Relaxed structures: NbC

Films of NbC with (110) faces were cut to different thicknesses. Each has the bulk's composition, and bare surfaces. The in-plane lattice was held at the bulk's, and all atoms relaxed.

The (110) surface of NbC (F-43m), 5.1 Å film, relaxed in PBEsol (Quantum ESPRESSO):
6
Lattice="4.7973 0 0 0 3.3922 0 0 0 16.3896" pbc="T T F"
C 2.418 1.696 6.423
Nb 3.437 0 6.761
C 0.117 0 8.195
Nb 1.365 1.696 8.195
Nb 3.437 0 9.628
C 2.418 1.696 9.966

The (110) surface of NbC (F-43m), 6.8 Å film, relaxed in PBEsol (Quantum ESPRESSO):
8
Lattice="4.7973 0 0 0 3.3922 0 0 0 18.0845" pbc="T T F"
C 2.383 1.696 6.484
Nb 3.437 0 6.7
C 0.075 0 8.11
Nb 1.302 1.696 8.232
Nb 3.7 0 9.852
C 2.473 1.696 9.974
Nb 1.038 1.696 11.385
C 4.781 0 11.6

The (110) surface of NbC (F-43m), 8.5 Å film, relaxed in PBEsol (Quantum ESPRESSO):
10
Lattice="4.7973 0 0 0 3.3922 0 0 0 19.7793" pbc="T T F"
C 2.384 1.696 6.473
Nb 3.433 0 6.701
C 0.042 0 8.156
Nb 1.275 1.696 8.196
Nb 3.651 0 9.89
C 2.47 1.696 9.89
C 0.042 0 11.623
Nb 1.275 1.696 11.583
Nb 3.433 0 13.078
C 2.384 1.696 13.306

The (110) surface of NbC (F-43m), 10.2 Å film, relaxed in PBEsol (Quantum ESPRESSO):
12
Lattice="4.7973 0 0 0 3.3922 0 0 0 21.4741" pbc="T T F"
C 2.39 1.696 6.471
Nb 3.433 0 6.705
C 0.051 0 8.159
Nb 1.285 1.696 8.199
Nb 3.604 0 9.849
C 2.429 1.696 9.947
C 0.031 0 11.527
Nb 1.205 1.696 11.625
Nb 3.683 0 13.275
C 2.45 1.696 13.315
Nb 1.035 1.696 14.769
C 4.789 0 15.003
